Crystal record: CdHg3Zn3Se7 (R3m)

CdHg3Zn3Se7 was modelled from CdHg3Zn3Te7 (R3m; itself made from HgTe by substitution) by replacing Te by Se.

Method
VASP relaxed the cell in r2SCAN, with PBE PAW potentials (Zn, Se, Cd, Hg), a 450 eV cutoff, Gaussian smearing of 0.02 eV. That geometry also served for the hybrid HSE06 (VASP). A copy was also relaxed with PBEsol (VASP).

Computing times, on virtual CPUs of a shared Intel Xeon server
Method | k-points | One run
r2SCAN (VASP) | 6×6×6 | 4.9 min on 16 CPUs
PBEsol (VASP) | 6×6×6 | 2.5 min on 4 CPUs
mTASK (VASP) | 6×6×6 | 8.4 min on 6 CPUs
HSE06 (VASP) | 4×4×4 | 37 min on 16 CPUs
One run is the wall time to compute the 14-atom cell from scratch, at fixed geometry with those k-points, plus any analysis of its bands, orbitals and charges, which differs between methods.

Spin-orbit coupling is left out of the properties listed below, though the crystal holds Hg. Optical values are for the mean permittivity over polarisations, from direct transitions, broadened by 0.1 eV or more, and lack excitons, local fields and phonons. They have a k-mesh of their own (8×8×8), which can leave them a few per cent off. For HSE06 they come from the transitions of r2SCAN, all moved by the difference between the direct gaps, which can jump by a few tenths of an eV where that gap changes its k-point or its bands. The onset of absorption is not the band gap. In tests on known crystals, it was typically 23% too low in PBEsol and 8% too low in r2SCAN, but 9% too high with the hybrid HSE06. In tests on transparent crystals, the index at 589 nm was typically 11% too high in PBEsol and 6% too high in r2SCAN, and 3 or 4% off with the hybrid HSE06.

Structure
The crystal is trigonal (R3m). Its primitive cell in fractional coordinates:
a, b, c = 4.197, 4.197, 24.416 Å; α, β, γ = 94.93°, 94.93°, 60°
Zn 0.0019 0.0019 0.0057
Zn 0.8576 0.8576 0.5728
Zn 0.7122 0.7122 0.1367
Cd 0.2879 0.2879 0.8637
Se 0.9684 0.9684 0.9052
Se 0.2518 0.2518 0.7553
Se 0.534 0.534 0.6019
Se 0.8241 0.8241 0.4722
Se 0.1066 0.1066 0.3198
Se 0.3888 0.3888 0.1663
Se 0.6785 0.6785 0.0356
Hg 0.5703 0.5703 0.7109
Hg 0.1428 0.1428 0.4284
Hg 0.4252 0.4252 0.2755

Stability
At 0 K, the machine-learned potential PET-MAD-S 1.6 finds no imaginary vibration in a supercell of 56 atoms.

Properties
Property | r2SCAN | HSE06 | PBEsol
Band gap (eV) | 0.16 | 0.66 | 0.00
Formation energy (eV/atom) | −0.540 | n/a | −0.419
Volume per atom (Å³) | 26.47 | n/a | 25.98
Onset of strong absorption (10 per μm), in eV | 2.12 | 2.35 | n/a
Reflectance at 589 nm (%) | 26.1 | 24.1 | 31.2

The r2SCAN gap is so narrow that the bands may be crossed or inverted.